Relaxed structures: WMo2VO8

In WMo2VO8, every V atom was replaced by Nb, Ta or Ir. Each began in the structure of WMo2VO8, and the atoms and the lattice relaxed within its symmetry.

WMo2NbO8 (P2/m), unstable to distortion according to a learned potential, relaxed in PBEsol (GPAW):
{"group": "P2/m", "cell": {"a": 4.92, "b": 2.735, "c": 9.843, "beta": 90.01}, "sites": [["Mo", "2m", 0.4984, 0, 0.2496], ["Nb", "1f", 0, 0.5, 0.5], ["O", "2m", 0.2161, 0, 0.3896], ["O", "2m", 0.2165, 0, 0.894], ["O", "2n", 0.279, 0.5, 0.1399], ["O", "2n", 0.2885, 0.5, 0.6443], ["W", "1b", 0, 0.5, 0]]}

WMo2TaO8 (P2/m), relaxed in PBEsol (GPAW):
{"group": "P2/m", "cell": {"a": 4.923, "b": 2.747, "c": 9.84, "beta": 90.01}, "sites": [["Mo", "2m", 0.4993, 0, 0.7521], ["O", "2m", 0.2119, 0, 0.3911], ["O", "2m", 0.2165, 0, 0.8939], ["O", "2n", 0.2787, 0.5, 0.1401], ["O", "2n", 0.2892, 0.5, 0.6433], ["Ta", "1f", 0, 0.5, 0.5], ["W", "1b", 0, 0.5, 0]]}

WMo2IrO8 (P2/m), relaxed in PBEsol (GPAW):
{"group": "P2/m", "cell": {"a": 4.851, "b": 2.769, "c": 9.681, "beta": 90.1}, "sites": [["Ir", "1f", 0, 0.5, 0.5], ["Mo", "2m", 0.497, 0, 0.7427], ["O", "2m", 0.2053, 0, 0.6108], ["O", "2m", 0.2144, 0, 0.1088], ["O", "2n", 0.2852, 0.5, 0.861], ["O", "2n", 0.2915, 0.5, 0.358], ["W", "1b", 0, 0.5, 0]]}

WMo2NbO8 (P2/m), held on the lattice of WMo2VO8, relaxed in r2SCAN (VASP):
{"group": "P2/m", "cell": {"a": 4.846, "b": 2.732, "c": 9.677, "beta": 90.36}, "sites": [["Mo", "2m", 0.4992, 0, 0.7501], ["Nb", "1f", 0, 0.5, 0.5], ["O", "2m", 0.2021, 0, 0.6175], ["O", "2m", 0.2081, 0, 0.1114], ["O", "2n", 0.2886, 0.5, 0.865], ["O", "2n", 0.3008, 0.5, 0.3634], ["W", "1b", 0, 0.5, 0]]}

WMo2NbO8 (P2/m), held on the lattice of WMo2VO8, relaxed in PBEsol (GPAW):
{"group": "P2/m", "cell": {"a": 4.833, "b": 2.712, "c": 9.655, "beta": 90.35}, "sites": [["Mo", "2m", 0.4989, 0, 0.7503], ["Nb", "1f", 0, 0.5, 0.5], ["O", "2m", 0.2128, 0, 0.612], ["O", "2m", 0.2154, 0, 0.1076], ["O", "2n", 0.2817, 0.5, 0.8607], ["O", "2n", 0.2909, 0.5, 0.3577], ["W", "1b", 0, 0.5, 0]]}
